Relaxed structures: GaAsO4

In GaAsO4, a fraction x of the Ga atoms was replaced by In. Every composition used one cell of 12 atoms with 2 of these sites, and the atoms and the lattice relaxed.

GaAsO4 (Cmmm), relaxed in HSE06 (our DFT code):
{"group": "Cmmm", "cell": {"a": 6.099, "b": 6.532, "c": 2.863}, "sites": [["As", "2c", 0, 0.5, 0.5], ["Ga", "2a", 0, 0, 0], ["O", "4h", 0.2062, 0, 0.5], ["O", "4i", 0, 0.3178, 0]]}

GaAsO4 (Cmmm), relaxed in LDA (VASP):
{"group": "Cmmm", "cell": {"a": 6.084, "b": 6.443, "c": 2.884}, "sites": [["As", "2c", 0, 0.5, 0.5], ["Ga", "2a", 0, 0, 0], ["O", "4h", 0.2044, 0, 0.5], ["O", "4i", 0, 0.3141, 0]]}

GaAsO4 (Cmmm), relaxed in HISS (our DFT code):
{"group": "Cmmm", "cell": {"a": 6.061, "b": 6.466, "c": 2.845}, "sites": [["As", "2c", 0, 0.5, 0.5], ["Ga", "2a", 0, 0, 0], ["O", "4h", 0.2072, 0, 0.5], ["O", "4i", 0, 0.3178, 0]]}

InGaAs2O8 (Immm), relaxed in PBEsol (our DFT code):
{"group": "Immm", "cell": {"a": 5.933, "b": 6.254, "c": 6.727}, "sites": [["As", "4f", 0.2461, 0, 0.5], ["Ga", "2b", 0, 0.5, 0.5], ["In", "2a", 0, 0, 0], ["O", "4i", 0, 0, 0.3219], ["O", "4j", 0, 0.5, 0.1794], ["O", "8n", 0.2347, 0.2877, 0.5]]}

InGaAs2O8 (Immm), relaxed in r2SCAN (our DFT code):
{"group": "Immm", "cell": {"a": 5.909, "b": 6.237, "c": 6.711}, "sites": [["As", "4f", 0.2459, 0, 0.5], ["Ga", "2b", 0, 0.5, 0.5], ["In", "2a", 0, 0, 0], ["O", "4i", 0, 0, 0.3221], ["O", "4j", 0, 0.5, 0.179], ["O", "8n", 0.2345, 0.2866, 0.5]]}

InGaAs2O8 (Immm), relaxed in LDA (VASP):
{"group": "Immm", "cell": {"a": 5.913, "b": 6.216, "c": 6.642}, "sites": [["As", "4f", 0.2463, 0, 0.5], ["Ga", "2b", 0, 0.5, 0.5], ["In", "2a", 0, 0, 0], ["O", "4i", 0, 0, 0.321], ["O", "4j", 0, 0.5, 0.1809], ["O", "8n", 0.2345, 0.2881, 0.5]]}

InGaAs2O8 (Immm), relaxed in HISS (our DFT code):
{"group": "Immm", "cell": {"a": 5.828, "b": 6.193, "c": 6.66}, "sites": [["As", "4f", 0.2463, 0, 0.5], ["Ga", "2b", 0, 0.5, 0.5], ["In", "2a", 0, 0, 0], ["O", "4i", 0, 0, 0.3235], ["O", "4j", 0, 0.5, 0.177], ["O", "8n", 0.2348, 0.285, 0.5]]}

InAsO4 (Cmmm), relaxed in HSE06 (our DFT code):
{"group": "Cmmm", "cell": {"a": 6.413, "b": 6.82, "c": 2.996}, "sites": [["As", "2c", 0, 0.5, 0.5], ["In", "2a", 0, 0, 0], ["O", "4h", 0.2245, 0, 0.5], ["O", "4i", 0, 0.3257, 0]]}

InAsO4 (Cmmm), relaxed in HISS (our DFT code):
{"group": "Cmmm", "cell": {"a": 6.377, "b": 6.757, "c": 2.971}, "sites": [["As", "2c", 0, 0.5, 0.5], ["In", "2a", 0, 0, 0], ["O", "4h", 0.2255, 0, 0.5], ["O", "4i", 0, 0.3258, 0]]}
